Relaxed structures: Mg2PtAl

Films of Mg2PtAl were cut with (0001) or (11-20) faces. Each has the bulk's composition, and bare surfaces. Indices refer to the conventional cell of the ordered crystal (P63/mmc). The in-plane lattice was held at the bulk's, and all atoms relaxed.

The (0001) surface of Mg2PtAl (P63/mmc), 12.9 Å film, relaxed in r2SCAN (VASP):
12
Lattice="4.3488 0 0 -2.1744 3.7662 0 0 0 24.4893" pbc="T T F"
Mg 0 2.511 6.586
Al 0 0 7.927
Pt 2.174 1.255 7.977
Mg 0 2.511 9.436
Mg 2.174 1.255 10.805
Al 0 0 12.245
Pt 0 2.511 12.245
Mg 2.174 1.255 13.685
Mg 0 2.511 15.053
Pt 2.174 1.255 16.512
Al 0 0 16.563
Mg 0 2.511 17.903

The (0001) surface of Mg2PtAl (P63/mmc), 12.9 Å film, relaxed in PBEsol (VASP):
12
Lattice="4.3502 0 0 -2.1751 3.7674 0 0 0 24.4893" pbc="T T F"
Mg 0 2.512 6.597
Al 0 0 7.967
Pt 2.175 1.256 7.988
Mg 0 2.512 9.455
Mg 2.175 1.256 10.8
Al 0 0 12.245
Pt 0 2.512 12.245
Mg 2.175 1.256 13.689
Mg 0 2.512 15.035
Al 0 0 16.522
Pt 2.175 1.256 16.502
Mg 0 2.512 17.893

The (11-20) surface of Mg2PtAl (P63/mmc), 10.9 Å film, relaxed in r2SCAN (VASP):
40
Lattice="8.6148 0 0 0 7.5324 0 0 0 21.7007" pbc="T T F"
Mg 0.621 1.306 6.373
Mg 3.686 1.306 6.373
Mg 4.929 6.227 6.373
Mg 7.994 6.227 6.373
Al 6.461 3.597 6.497
Al 2.154 3.935 6.497
Pt 6.461 1.157 6.664
Pt 2.154 6.375 6.664
Al 2.154 0.085 8.697
Mg 4.99 2.479 8.678
Mg 7.932 2.479 8.678
Pt 2.154 2.573 8.658
Pt 6.461 4.96 8.658
Mg 0.683 5.053 8.678
Mg 3.625 5.053 8.678
Al 6.461 7.448 8.697
Pt 6.461 1.215 10.85
Mg 0.694 1.275 10.85
Mg 3.613 1.275 10.85
Al 6.461 3.748 10.85
Al 2.154 3.785 10.85
Pt 2.154 6.318 10.85
Mg 5.002 6.258 10.85
Mg 7.92 6.258 10.85
Al 2.154 0.085 13.003
Mg 4.99 2.479 13.023
Mg 7.932 2.479 13.023
Pt 2.154 2.573 13.043
Pt 6.461 4.96 13.043
Mg 0.683 5.053 13.023
Mg 3.625 5.053 13.023
Al 6.461 7.448 13.003
Pt 6.461 1.157 15.036
Pt 2.154 6.375 15.036
Al 6.461 3.597 15.204
Al 2.154 3.935 15.204
Mg 0.621 1.306 15.327
Mg 3.686 1.306 15.327
Mg 4.929 6.227 15.327
Mg 7.994 6.227 15.327

The (11-20) surface of Mg2PtAl (P63/mmc), 10.9 Å film, relaxed in PBEsol (VASP):
40
Lattice="8.5783 0 0 0 7.5348 0 0 0 21.7007" pbc="T T F"
Mg 0.616 1.308 6.357
Mg 3.673 1.308 6.357
Mg 4.905 6.227 6.357
Mg 7.962 6.227 6.357
Al 6.434 3.602 6.485
Al 2.145 3.933 6.485
Pt 6.434 1.154 6.655
Pt 2.145 6.381 6.655
Al 2.145 0.091 8.694
Mg 4.96 2.476 8.67
Mg 7.907 2.476 8.67
Pt 2.145 2.58 8.658
Pt 6.434 4.955 8.658
Mg 0.671 5.058 8.67
Mg 3.618 5.058 8.67
Al 6.434 7.444 8.694
Pt 6.434 1.209 10.85
Mg 0.683 1.279 10.85
Mg 3.607 1.279 10.85
Al 6.434 3.74 10.85
Al 2.145 3.795 10.85
Pt 2.145 6.326 10.85
Mg 4.972 6.256 10.85
Mg 7.896 6.256 10.85
Al 2.145 0.091 13.007
Mg 4.96 2.476 13.03
Mg 7.907 2.476 13.03
Pt 2.145 2.58 13.043
Pt 6.434 4.955 13.043
Mg 0.671 5.058 13.03
Mg 3.618 5.058 13.03
Al 6.434 7.444 13.007
Pt 6.434 1.154 15.046
Pt 2.145 6.381 15.046
Al 6.434 3.602 15.216
Al 2.145 3.933 15.216
Mg 0.616 1.308 15.343
Mg 3.673 1.308 15.343
Mg 4.905 6.227 15.343
Mg 7.962 6.227 15.343
